Relaxed structures: La3Co4Sn13

In La3Co4Sn13, one Sn atom in 26 (12-fold site) was replaced by Al, Zn or In. All runs used one cell of 40 atoms, in which the atoms and the lattice relaxed.

La3Co4Sn13 (Pm-3n), relaxed in PBEsol:
{"group": "Pm-3n", "cell": {"a": 9.548}, "sites": [["Co", "8e", 0.25, 0.25, 0.25], ["La", "6c", 0, 0.5, 0.25], ["Sn", "2a", 0, 0, 0], ["Sn", "24k", 0, 0.1577, 0.3012]]}

La3Co4Sn13 (Pm-3n), relaxed in r2SCAN:
{"group": "Pm-3n", "cell": {"a": 9.64}, "sites": [["Co", "8e", 0.25, 0.25, 0.25], ["La", "6c", 0, 0.5, 0.25], ["Sn", "2a", 0, 0, 0], ["Sn", "24k", 0, 0.1579, 0.3008]]}

Al substituting for Sn (12-fold site) in La3Co4Sn13 (Pm-3n), 1 in 26, relaxed in PBEsol:
{"group": "Pm-3", "cell": {"a": 9.53}, "sites": [["Al", "1b", 0.5, 0.5, 0.5], ["Co", "8i", 0.2502, 0.2502, 0.2502], ["La", "6f", 0, 0.5, 0.249], ["Sn", "1a", 0, 0, 0], ["Sn", "12j", 0, 0.1582, 0.302], ["Sn", "12k", 0.203, 0.3439, 0.5]]}

Al substituting for Sn (12-fold site) in La3Co4Sn13 (Pm-3n), 1 in 26, relaxed in r2SCAN:
{"group": "Pm-3", "cell": {"a": 9.62}, "sites": [["Al", "1b", 0.5, 0.5, 0.5], ["Co", "8i", 0.2502, 0.2502, 0.2502], ["La", "6f", 0, 0.5, 0.2481], ["Sn", "1a", 0, 0, 0], ["Sn", "12j", 0, 0.1587, 0.3021], ["Sn", "12k", 0.2048, 0.3443, 0.5]]}

Zn substituting for Sn (12-fold site) in La3Co4Sn13 (Pm-3n), 1 in 26, relaxed in PBEsol:
{"group": "Pm-3", "cell": {"a": 9.526}, "sites": [["Co", "8i", 0.2503, 0.2503, 0.2503], ["La", "6f", 0, 0.5, 0.2511], ["Sn", "1a", 0, 0, 0], ["Sn", "12j", 0, 0.1579, 0.3023], ["Sn", "12k", 0.2011, 0.3428, 0.5], ["Zn", "1b", 0.5, 0.5, 0.5]]}

Zn substituting for Sn (12-fold site) in La3Co4Sn13 (Pm-3n), 1 in 26, relaxed in r2SCAN:
{"group": "Pm-3", "cell": {"a": 9.617}, "sites": [["Co", "8i", 0.2504, 0.2504, 0.2504], ["La", "6f", 0, 0.5, 0.2509], ["Sn", "1a", 0, 0, 0], ["Sn", "12j", 0, 0.1582, 0.3021], ["Sn", "12k", 0.2014, 0.3427, 0.5], ["Zn", "1b", 0.5, 0.5, 0.5]]}

In substituting for Sn (12-fold site) in La3Co4Sn13 (Pm-3n), 1 in 26, relaxed in PBEsol:
{"group": "Pm-3", "cell": {"a": 9.547}, "sites": [["Co", "8i", 0.2501, 0.2501, 0.2501], ["In", "1b", 0.5, 0.5, 0.5], ["La", "6f", 0, 0.5, 0.25], ["Sn", "1a", 0, 0, 0], ["Sn", "12j", 0, 0.1576, 0.3008], ["Sn", "12k", 0.1972, 0.342, 0.5]]}

In substituting for Sn (12-fold site) in La3Co4Sn13 (Pm-3n), 1 in 26, relaxed in r2SCAN:
{"group": "Pm-3", "cell": {"a": 9.639}, "sites": [["Co", "8i", 0.2501, 0.2501, 0.2501], ["In", "1b", 0.5, 0.5, 0.5], ["La", "6f", 0, 0.5, 0.2499], ["Sn", "1a", 0, 0, 0], ["Sn", "12j", 0, 0.1578, 0.3003], ["Sn", "12k", 0.1972, 0.3418, 0.5]]}
